Computed properties of Mg6Zn2N (Fm-3m)

Mg6Zn2N was derived from Ni6Zn2N (Fm-3m) by replacing Ni by Mg.

We optimised the atoms and lattice with plane-wave r2SCAN in our DFT code, keeping the symmetry. For comparison we relaxed it with the hybrid HSE06 (our DFT code), PBEsol (our DFT code) and the machine-learned potential PET-OMat-S.

Computing times, on virtual CPUs of a shared AMD EPYC server
Method | k-points | One run
r2SCAN (our DFT code) | 8×8×8 | 33 s on 1 CPU
PBEsol (our DFT code) | 8×8×8 | 19 s on 1 CPU
r2SCAN+rVV10 (our DFT code) | 8×8×8 | 18 s on 1 CPU
r2SCAN-L (VASP) | 8×8×8 | not given
HISS (our DFT code) | 8×8×8 | 34 s on 12 CPUs
HSE06 (our DFT code) | 8×8×8 | 34 s on 12 CPUs
PET-OMat-S | n/a | under 1 s on 1 CPU
One run is the wall time to compute the 9-atom cell from scratch, at fixed geometry with those k-points, plus any analysis of its bands, orbitals and charges, which differs between methods.

The resistivity is only the part that phonons cause in a perfect, ordered crystal, by the Boltzmann equation with harmonic phonons and no thermal expansion. In tests, half of 74 compounds measured 1.1 to 2 times r2SCAN's value, or 1.2 to 2.1 times PBEsol's, in part from their defects. A quarter measured more, carbides often several times as much, and a few about a third less than was computed. HSE06 tends to make a metal's bands too wide and its moments too large, so a GGA is often nearer to measurement. The density of states is a broadened average over interpolated bands, and can be 20% or more from the value at the Fermi level itself.

Cubic, Fm-3m (No. 225), with a = 8.551 Å
N 4a (0, 0, 0)
Mg 24e (0, 0, 0.247)
Zn 8c (1/4, 1/4, 1/4)

At 0 K, r2SCAN finds no imaginary vibration in a supercell of 72 atoms.

Formation energy (eV/atom): r2SCAN gives −0.245, HSE06 gives −0.197, PBEsol gives −0.221, PET-OMat-S gives −0.245
Volume per atom (Å³): r2SCAN gives 17.37, HSE06 gives 17.74, PBEsol gives 17.31, PET-OMat-S gives 17.76
Resistivity from phonons at 300 K (mean over directions), in μΩ cm: r2SCAN gives 9.0, PBEsol gives 9.6
Bulk modulus (GPa): PBEsol gives 56, PET-OMat-S gives 53
Density of states at E_F (states/eV per atom): r2SCAN gives 0.31, HSE06 gives 0.29, PBEsol gives 0.33
Highest phonon at Γ (cm⁻¹): HSE06 gives 481, PBEsol gives 485, PET-OMat-S gives 472

It has no band gap in r2SCAN. It has none in HISS or HSE06 either.